Computed properties of BeCdSe2 (Pmn21)

BeCdSe2 was built from BeZnSe2 (Pmn21) by replacing Zn by Cd.

Our DFT code relaxed the cell in r2SCAN, with our DFT code's soft PAW datasets, plane waves to 500 eV, Gaussian smearing of 0.02 eV. That geometry also served for the hybrid HSE06 (our DFT code). A copy was also relaxed with PBEsol (our DFT code) and the machine-learned potential PET-OMat-S.

Computing times, on virtual CPUs of a shared AMD EPYC server
Method | k-points | One run
r2SCAN (our DFT code) | 7×4×5 | 79 s on 1 CPU
PBEsol (our DFT code) | 7×4×5 | 47 s on 1 CPU
r2SCAN+D3(BJ)-ATM (our DFT code) | 7×4×5 | 43 s on 1 CPU
TASK (GPAW) | 7×4×5 | not given
B3LYP (VASP) | 4×2×3 | not given
HSE06 (our DFT code) | 4×2×3 | 78 s on 1 CPU
PET-OMat-S | n/a | under 1 s on 1 CPU
One run is the wall time to compute the 8-atom cell from scratch, at fixed geometry with those k-points, plus any analysis of its bands, orbitals and charges, which differs between methods.

The crystal is orthorhombic, Pmn21 (No. 31), with a = 3.919 Å, b = 8.098 Å, c = 5.616 Å. Its sites are Be 2a (0, 0.609, 0.992); Cd 2a (0, 0.148, 0.994); Se 2a (0, 0.409, 0.713), 2a (0, 0.849, 0.804). Be has 4 Se at 2.22 to 2.32 Å; Cd has 4 Se at 2.62 to 2.64 Å.

At 0 K, r2SCAN finds no imaginary vibration at the zone centre.

Property | r2SCAN | HSE06 | PBEsol | PET-OMat-S
Band gap (eV) | 1.93 | 2.38 | 1.39 | n/a
Formation energy (eV/atom) | −0.795 | n/a | −0.635 | −0.655
Volume per atom (Å³) | 22.28 | n/a | 21.75 | 22.80
Mean static permittivity | 9.4 | n/a | 10.0 | n/a
Bulk modulus (GPa) | n/a | n/a | 61 | 54
Harmonic-mean electron mass (m_e) | 0.183 | n/a | 0.153 | n/a
Long-wavelength refractive index | 2.48 | n/a | 2.65 | n/a
Shear modulus (GPa) | n/a | n/a | 28 | 26
Debye temperature from elasticity (K) | n/a | n/a | 271 | 262

In r2SCAN the gap is nearly direct; the valence edge is mainly Se p; the conduction edge is mainly Cd s and Se s.